Relaxed structures: GeSi5N8

In GeSi5N8, a fraction x of the Si atoms was replaced by Sn. Every composition used one cell of 14 atoms with 5 of these sites, and the atoms and the lattice relaxed.

GeSnSi4N8 (Pm), relaxed in PBEsol (VASP):
{"group": "Pm", "cell": {"a": 7.895, "b": 3.019, "c": 7.923, "beta": 119.85}, "sites": [["Ge", "1b", 0.7522, 0.5, 0.1664], ["N", "1a", 0.3357, 0, 0.274], ["N", "1a", 0.3553, 0, 0.6959], ["N", "1a", 0.7053, 0, 0.0207], ["N", "1a", 0.9708, 0, 0.6736], ["N", "1b", 0.004, 0.5, 0.3506], ["N", "1b", 0.2992, 0.5, 0.9647], ["N", "1b", 0.6598, 0.5, 0.3384], ["N", "1b", 0.6712, 0.5, 0.6979], ["Si", "1a", 0.2318, 0, 0.8275], ["Si", "1a", 0.602, 0, 0.7702], ["Si", "1b", 0.407, 0.5, 0.219], ["Si", "1b", 0.827, 0.5, 0.5926], ["Sn", "1a", 0.1787, 0, 0.4084]]}
